Computed properties of MgNaN (Ama2)

MgNaN was derived from MgHN (Ama2) by replacing H by Na.

We optimised the atoms and lattice with plane-wave r2SCAN in VASP, keeping the symmetry. We then ran the hybrid HSE06 (VASP) on the result. For comparison we relaxed it with PBEsol (Quantum ESPRESSO) and the machine-learned potential PET-MAD-S 1.6.

Computing times, on virtual CPUs of a shared Intel Xeon server
Method | k-points | One run
r2SCAN (VASP) | 6×10×10 | not given
r2SCAN (GPAW) | 6×10×10 | 5.7 min on 8 CPUs
PBEsol (Quantum ESPRESSO) | 6×10×10 | not given
revTPSS (VASP) | 6×10×10 | not given
HSE06 (VASP) | 6×10×10 | not given
PET-MAD-S 1.6 | n/a | under 1 s on 1 CPU
One run is the wall time to compute the 6-atom cell from scratch, at fixed geometry with those k-points, plus any analysis of its bands, orbitals and charges, which differs between methods. HSE06 (VASP) takes its exact exchange from every second k-point along each axis.

A machine-learned potential finds that this structure, once disturbed, distorts and gains at least 221 meV per atom. The density of states is a broadened average over interpolated bands, and can be 20% or more from the value at the Fermi level itself.

The crystal is orthorhombic (Ama2). Its primitive cell in JSON:
{"lattice_angstrom": [[6.1285, 0.0, 0.0], [0.0, 2.9348, 2.798], [0.0, -2.9348, 2.798]], "species": ["Na", "Na", "N", "N", "Mg", "Mg"], "fractional": [[0.25, 0.5726, 0.4848], [0.75, 0.4848, 0.5726], [0.25, 0.3321, 0.9669], [0.75, 0.9669, 0.3321], [0.0, 0.0352, 0.0352], [0.5, 0.0352, 0.0352]]}

At 0 K, local-orbital PBEsol in the program SIESTA finds it unstable, with imaginary vibration at the zone centre (down to 115i cm⁻¹).

Property | Method and value
Band gap (eV) | r2SCAN gives 0.06, HSE06 gives 0.42, PBEsol gives 0.00
Formation energy (eV/atom) | r2SCAN gives −0.065, PBEsol gives 0.015, PET-MAD-S 1.6 gives −0.063
Volume per atom (Å³) | r2SCAN gives 16.77, PBEsol gives 16.98, PET-MAD-S 1.6 gives 17.12
Density of states at E_F (states/eV per atom) | PBEsol gives 0.26
Highest phonon at Γ (cm⁻¹) | PET-MAD-S 1.6 gives 634

In GPAW, r2SCAN gives a formation energy of −0.013 eV/atom.